Computed properties of BaSrPd2Te2 (Pc)

BaSrPd2Te2 was derived from BaPdTe (I41md) by replacing 50% of the Ba by Sr in an ordered pattern.

Method
VASP relaxed the cell in HSE06, with PBE PAW potentials (Sr_sv, Pd, Te_GW, Ba_sv_GW), a 520 eV cutoff, Gaussian smearing of 0.02 eV, 25% exact exchange screened at 0.2 1/Å, and energies, forces and stresses corrected to twice the k-points along each axis by r2SCAN's change. A copy was also relaxed with r2SCAN (VASP).

Computing times, on virtual CPUs of a shared Intel Xeon server
Method | k-points | One run
HSE06 (VASP) | 2×2×2 | 5.7 min on 16 CPUs
r2SCAN (VASP) | 4×4×4 | 3.3 min on 6 CPUs
mBJ (VASP) | 4×4×4 | 6.2 min on 4 CPUs
MGGAC (VASP) | 4×4×4 | 4.9 min on 4 CPUs
PBE0 (VASP) | 2×2×2 | 4.8 min on 12 CPUs
One run is the wall time to compute the 12-atom cell from scratch, at fixed geometry with those k-points, plus any analysis of its bands, orbitals and charges, which differs between methods. Semilocal runs correct the energies, forces and stresses of HSE06 (VASP) for a coarse k-mesh, and a single run's time leaves them out.

Spin-orbit coupling is left out of the properties listed below, though the crystal holds Te. The HSE06 k-mesh is coarse, which can put its gap about 0.1 eV off.

Structure
The crystal is monoclinic (Pc). Its primitive cell in POSCAR format:
BaSrPd2Te2
1.0
-4.5705 4.5705 0
-4.5718 -4.5718 0.0108
-2.2955 -2.2955 8.1444
Pd Te Ba Sr
4 4 2 2
Direct
0.9972 0.5845 0.8365
0.5026 0.0784 0.837
0.7474 0.5784 0.337
0.2528 0.0845 0.3365
0.504 0.9203 0.1672
0.9955 0.4128 0.1673
0.746 0.4203 0.6672
0.2545 0.9128 0.6673
0.0015 0.0003 0.9975
0.2485 0.5003 0.4975
0.5 0.5015 0.9989
0.75 0.0015 0.4989

Stability
At 0 K, the machine-learned potential MACE-MPA-0 finds no imaginary vibration in a supercell of 48 atoms. Its HSE06 energy of mixing from BaPdTe and SrPdTe in the I41md structure is +6 meV/atom.

Properties
Band gap (eV): HSE06 gives 0.87, r2SCAN gives 0.43
Formation energy (eV/atom): HSE06 gives −1.408, r2SCAN gives −1.303
Volume per atom (Å³): HSE06 gives 28.34, r2SCAN gives 28.45

PBE0 typically makes a semiconductor's gap 0.5 eV too wide. The hybrid PBE0 in the program VASP disagrees on the band gap, giving 1.51 eV. LDA in the program Quantum ESPRESSO disagrees on the band gap, giving 0.09 eV.